Orthorhombic W4SiGe7 from first principles

This crystal was derived from WSi2 (I4/mmm) by replacing 87.5% of the Si by Ge in an ordered pattern.

The geometry is from r2SCAN (500 eV cutoff) under symmetry constraints. Values from the hybrid HSE06, PBEsol and the machine-learned potential PET-OMAD-S follow a separate relaxation.

Computing times, on virtual CPUs of a shared AMD EPYC server
Method | k-points | One run
r2SCAN | 7×7×7 | 2.5 min on 1 CPU
PBEsol | 7×7×7 | 3.6 min on 1 CPU
r2SCAN+SOC | 7×7×7 | 2.4 min on 4 CPUs
HSE06 | 7×7×7 | 1.6 min on 12 CPUs
PET-OMAD-S | n/a | under 1 s on 1 CPU
One run is the wall time to compute the 12-atom cell from scratch, at fixed geometry with those k-points, plus any analysis of its bands, orbitals and charges, which differs between methods.

HSE06 tends to make a metal's bands too wide and its moments too large, so a GGA is often nearer to measurement. The density of states is a broadened average over interpolated bands, and can be 20% or more from the value at the Fermi level itself.

The crystal is orthorhombic (Imm2). Its primitive cell in fractional coordinates:
a, b, c = 4.682, 6.628, 6.628 Å; α, β, γ = 104.35°, 69.32°, 110.68°
Ge 0.4999 0.1627 0.163
Ge 0.75 0.9121 0.4121
Ge 0.0001 0.663 0.6627
Ge 0.75 0.5851 0.0852
Ge 0.0025 0.3391 0.3341
Ge 0.25 0.09 0.59
Ge 0.4975 0.8341 0.8391
Si 0.25 0.4101 0.9101
W 0.0024 0.0046 0.9998
W 0.25 0.7465 0.2465
W 0.4976 0.4998 0.5046
W 0.75 0.2527 0.7527

Property | r2SCAN | HSE06 | PBEsol | PET-OMAD-S
Formation energy (eV/atom) | 0.083 | 0.011 | −0.074 | −0.076
Volume per atom (Å³) | 14.85 | 14.74 | 14.72 | 14.71
Bulk modulus (GPa) | n/a | n/a | 196 | 190
Density of states within 0.4 eV of E_F (states/eV per atom) | 0.21 | 0.13 | 0.26 | n/a
Shear modulus (GPa) | n/a | n/a | 153 | 142
Debye temperature from elasticity (K) | n/a | n/a | 479 | 462

It has no band gap in r2SCAN, and the states at the Fermi level are mainly W d. It has none in HSE06 either.

At 0 K, r2SCAN finds no imaginary vibration at the zone centre. In r2SCAN it is unstable against its elements.